Relaxed structures: Cu2ZnGeS2Te2

In Cu2ZnGeS2Te2, a fraction x of the Ge atoms was replaced by Si. Every composition used one cell of 16 atoms with 2 of these sites, and the atoms and the lattice relaxed.

Cu2ZnGeS2Te2 (Fmm2), relaxed in PBEsol (GPAW):
{"group": "Fmm2", "cell": {"a": 7.873, "b": 8.037, "c": 11.232}, "sites": [["Cu", "8b", 0.25, 0.25, 0.4999], ["Ge", "4a", 0, 0, 0.2824], ["S", "8d", 0.2412, 0, 0.4046], ["Te", "8c", 0, 0.2459, 0.6423], ["Zn", "4a", 0, 0, 0.7928]]}

Cu2ZnGeS2Te2 (Fmm2), relaxed in r2SCAN-L (VASP):
{"group": "Fmm2", "cell": {"a": 7.932, "b": 8.119, "c": 11.335}, "sites": [["Cu", "8b", 0.25, 0.25, 0.4994], ["Ge", "4a", 0, 0, 0.2832], ["S", "8d", 0.2394, 0, 0.4037], ["Te", "8c", 0, 0.248, 0.6439], ["Zn", "4a", 0, 0, 0.7918]]}

Cu4Zn2SiGeS4Te4 (Amm2), relaxed in PBEsol (GPAW):
{"group": "Amm2", "cell": {"a": 7.839, "b": 8.015, "c": 11.15}, "sites": [["Cu", "8f", 0.2542, 0.2494, 0.0004], ["Ge", "2a", 0, 0, 0.7168], ["S", "4c", 0.2411, 0, 0.5945], ["S", "4c", 0.2686, 0, 0.0996], ["Si", "2b", 0.5, 0, 0.2139], ["Te", "4d", 0, 0.2491, 0.36], ["Te", "4e", 0.5, 0.2466, 0.3516], ["Zn", "2a", 0, 0, 0.212], ["Zn", "2b", 0.5, 0, 0.7066]]}

Cu4Zn2SiGeS4Te4 (Amm2), relaxed in r2SCAN-L (VASP):
{"group": "Amm2", "cell": {"a": 7.886, "b": 8.096, "c": 11.268}, "sites": [["Cu", "8f", 0.2548, 0.248, 0.0008], ["Ge", "2a", 0, 0, 0.7147], ["S", "4c", 0.2397, 0, 0.5941], ["S", "4c", 0.2711, 0, 0.1017], ["Si", "2b", 0.5, 0, 0.2134], ["Te", "4d", 0, 0.2476, 0.8588], ["Te", "4e", 0.5, 0.245, 0.3493], ["Zn", "2a", 0, 0, 0.2159], ["Zn", "2b", 0.5, 0, 0.707]]}

Cu2ZnSiS2Te2 (Fmm2), relaxed in r2SCAN (VASP):
{"group": "Fmm2", "cell": {"a": 7.857, "b": 8.048, "c": 11.151}, "sites": [["Cu", "8b", 0.25, 0.25, 0.4994], ["S", "8d", 0.2291, 0, 0.4001], ["Si", "4a", 0, 0, 0.2875], ["Te", "8c", 0, 0.2424, 0.1472], ["Zn", "4a", 0, 0, 0.7882]]}

Cu2ZnSiS2Te2 (Fmm2), relaxed in PBEsol (GPAW):
{"group": "Fmm2", "cell": {"a": 7.798, "b": 7.993, "c": 11.078}, "sites": [["Cu", "8b", 0.25, 0.25, 0.4993], ["S", "8d", 0.2318, 0, 0.4013], ["Si", "4a", 0, 0, 0.2867], ["Te", "8c", 0, 0.2442, 0.146], ["Zn", "4a", 0, 0, 0.7891]]}
